Relaxed structures: SnSi5Ge6

In SnSi5Ge6, every Sn atom was replaced by Zr, Hf or Pb. Each began in the structure of SnSi5Ge6, and the atoms and the lattice relaxed within its symmetry.

SnSi5Ge6 (Cm), relaxed in r2SCAN (VASP):
{"group": "Cm", "cell": {"a": 17.385, "b": 3.983, "c": 7.973, "beta": 103.27}, "sites": [["Ge", "2a", 0.0773, 0.5, 0.5535], ["Ge", "2a", 0.079, 0.5, 0.0247], ["Ge", "2a", 0.2487, 0, 0.8749], ["Ge", "2a", 0.2622, 0, 0.3798], ["Ge", "2a", 0.4141, 0.5, 0.7116], ["Ge", "2a", 0.4193, 0.5, 0.2056], ["Si", "2a", 0.1659, 0.5, 0.8329], ["Si", "2a", 0.3341, 0, 0.6725], ["Si", "2a", 0.3372, 0, 0.1626], ["Si", "2a", 0.4961, 0.5, 0.5041], ["Si", "2a", 0.4993, 0.5, 0.994], ["Sn", "2a", 0.1668, 0.5, 0.3336]]}

SnSi5Ge6 (Cm), relaxed in vdW-DF-cx (VASP):
{"group": "Cm", "cell": {"a": 17.49, "b": 4.01, "c": 8.026, "beta": 103.28}, "sites": [["Ge", "2a", 0.0806, 0, 0.7945], ["Ge", "2a", 0.086, 0, 0.2881], ["Ge", "2a", 0.2377, 0.5, 0.6205], ["Ge", "2a", 0.2514, 0.5, 0.1251], ["Ge", "2a", 0.4209, 0, 0.9751], ["Ge", "2a", 0.4228, 0, 0.4465], ["Si", "2a", 0.0005, 0, 0.0058], ["Si", "2a", 0.0041, 0, 0.4959], ["Si", "2a", 0.1627, 0.5, 0.838], ["Si", "2a", 0.166, 0.5, 0.3272], ["Si", "2a", 0.334, 0, 0.1671], ["Sn", "2a", 0.3332, 0, 0.6661]]}

ZrSi5Ge6 (Cm), relaxed in PBEsol (GPAW):
{"group": "Cm", "cell": {"a": 17.613, "b": 3.926, "c": 7.586, "beta": 107.6}, "sites": [["Ge", "2a", 0.0598, 0.5, 0.5144], ["Ge", "2a", 0.1062, 0.5, 0.1213], ["Ge", "2a", 0.232, 0, 0.8151], ["Ge", "2a", 0.2491, 0, 0.3072], ["Ge", "2a", 0.4122, 0.5, 0.1722], ["Ge", "2a", 0.4183, 0.5, 0.7251], ["Si", "2a", 0.0172, 0, 0.0292], ["Si", "2a", 0.15, 0.5, 0.8284], ["Si", "2a", 0.3313, 0, 0.1099], ["Si", "2a", 0.3321, 0, 0.6377], ["Si", "2a", 0.482, 0.5, 0.4912], ["Zr", "2a", 0.2098, 0.5, 0.4982]]}

ZrSi5Ge6 (Cm), relaxed in vdW-DF-cx (VASP):
{"group": "Cm", "cell": {"a": 17.721, "b": 3.944, "c": 7.636, "beta": 107.53}, "sites": [["Ge", "2a", 0.06, 0.5, 0.5145], ["Ge", "2a", 0.1055, 0.5, 0.1215], ["Ge", "2a", 0.232, 0, 0.8156], ["Ge", "2a", 0.2496, 0, 0.3076], ["Ge", "2a", 0.4121, 0.5, 0.1724], ["Ge", "2a", 0.4187, 0.5, 0.725], ["Si", "2a", 0.0168, 0, 0.0289], ["Si", "2a", 0.1498, 0.5, 0.8284], ["Si", "2a", 0.3313, 0, 0.1097], ["Si", "2a", 0.3324, 0, 0.6382], ["Si", "2a", 0.482, 0.5, 0.4909], ["Zr", "2a", 0.2098, 0.5, 0.4973]]}

HfSi5Ge6 (Cm), relaxed in r2SCAN (VASP):
{"group": "Cm", "cell": {"a": 17.638, "b": 3.943, "c": 7.616, "beta": 107.3}, "sites": [["Ge", "2a", 0.0603, 0.5, 0.5227], ["Ge", "2a", 0.1013, 0.5, 0.1065], ["Ge", "2a", 0.235, 0, 0.8232], ["Ge", "2a", 0.2528, 0, 0.3169], ["Ge", "2a", 0.4136, 0.5, 0.1766], ["Ge", "2a", 0.4169, 0.5, 0.7218], ["Hf", "2a", 0.2038, 0.5, 0.4768], ["Si", "2a", 0.0143, 0, 0.0228], ["Si", "2a", 0.1531, 0.5, 0.8283], ["Si", "2a", 0.3323, 0, 0.6426], ["Si", "2a", 0.3334, 0, 0.118], ["Si", "2a", 0.4833, 0.5, 0.4938]]}

HfSi5Ge6 (Cm), relaxed in PBEsol (GPAW):
{"group": "Cm", "cell": {"a": 17.637, "b": 3.906, "c": 7.572, "beta": 107.36}, "sites": [["Ge", "2a", 0.0805, 0, 0.2725], ["Ge", "2a", 0.0883, 0, 0.8282], ["Ge", "2a", 0.251, 0.5, 0.692], ["Ge", "2a", 0.2679, 0.5, 0.188], ["Ge", "2a", 0.3936, 0, 0.8751], ["Ge", "2a", 0.4397, 0, 0.4871], ["Hf", "2a", 0.2904, 0, 0.5], ["Si", "2a", 0.0181, 0, 0.5097], ["Si", "2a", 0.1673, 0.5, 0.3647], ["Si", "2a", 0.1697, 0.5, 0.8922], ["Si", "2a", 0.3508, 0, 0.1716], ["Si", "2a", 0.4826, 0.5, 0.9689]]}

HfSi5Ge6 (Cm), relaxed in vdW-DF-cx (VASP):
{"group": "Cm", "cell": {"a": 17.695, "b": 3.928, "c": 7.619, "beta": 107.23}, "sites": [["Ge", "2a", 0.0605, 0.5, 0.5118], ["Ge", "2a", 0.1062, 0.5, 0.1255], ["Ge", "2a", 0.2319, 0, 0.8125], ["Ge", "2a", 0.2492, 0, 0.3096], ["Ge", "2a", 0.4112, 0.5, 0.1716], ["Ge", "2a", 0.4201, 0.5, 0.7276], ["Hf", "2a", 0.2099, 0.5, 0.4992], ["Si", "2a", 0.0173, 0, 0.0311], ["Si", "2a", 0.1488, 0.5, 0.8277], ["Si", "2a", 0.33, 0, 0.1077], ["Si", "2a", 0.333, 0, 0.6365], ["Si", "2a", 0.4819, 0.5, 0.4892]]}

PbSi5Ge6 (Cm), relaxed in r2SCAN (VASP):
{"group": "Cm", "cell": {"a": 17.492, "b": 3.998, "c": 8.006, "beta": 103.26}, "sites": [["Ge", "2a", 0.0799, 0, 0.795], ["Ge", "2a", 0.0866, 0, 0.2875], ["Ge", "2a", 0.2343, 0.5, 0.619], ["Ge", "2a", 0.2515, 0.5, 0.1251], ["Ge", "2a", 0.4225, 0, 0.9807], ["Ge", "2a", 0.4245, 0, 0.4427], ["Pb", "2a", 0.3335, 0, 0.6665], ["Si", "2a", 0.0008, 0, 0.0075], ["Si", "2a", 0.0049, 0, 0.4947], ["Si", "2a", 0.1617, 0.5, 0.8382], ["Si", "2a", 0.1658, 0.5, 0.3262], ["Si", "2a", 0.3341, 0, 0.167]]}

PbSi5Ge6 (Cm), relaxed in PBEsol (GPAW):
{"group": "Cm", "cell": {"a": 17.497, "b": 4.004, "c": 8.02, "beta": 103.28}, "sites": [["Ge", "2a", 0.0798, 0, 0.795], ["Ge", "2a", 0.0866, 0, 0.2874], ["Ge", "2a", 0.2346, 0.5, 0.6196], ["Ge", "2a", 0.2515, 0.5, 0.1252], ["Ge", "2a", 0.4221, 0, 0.9798], ["Ge", "2a", 0.4245, 0, 0.4428], ["Pb", "2a", 0.3337, 0, 0.666], ["Si", "2a", 0.0007, 0, 0.0072], ["Si", "2a", 0.0051, 0, 0.4949], ["Si", "2a", 0.1616, 0.5, 0.839], ["Si", "2a", 0.1659, 0.5, 0.326], ["Si", "2a", 0.3339, 0, 0.1669]]}

PbSi5Ge6 (Cm), relaxed in vdW-DF-cx (VASP):
{"group": "Cm", "cell": {"a": 17.61, "b": 4.021, "c": 8.068, "beta": 103.28}, "sites": [["Ge", "2a", 0.0795, 0, 0.7952], ["Ge", "2a", 0.0869, 0, 0.2869], ["Ge", "2a", 0.2336, 0.5, 0.6196], ["Ge", "2a", 0.2516, 0.5, 0.1253], ["Ge", "2a", 0.4222, 0, 0.981], ["Ge", "2a", 0.4249, 0, 0.4417], ["Pb", "2a", 0.334, 0, 0.6659], ["Si", "2a", 0.0006, 0, 0.0076], ["Si", "2a", 0.0055, 0, 0.4945], ["Si", "2a", 0.1614, 0.5, 0.8395], ["Si", "2a", 0.166, 0.5, 0.3259], ["Si", "2a", 0.3339, 0, 0.167]]}
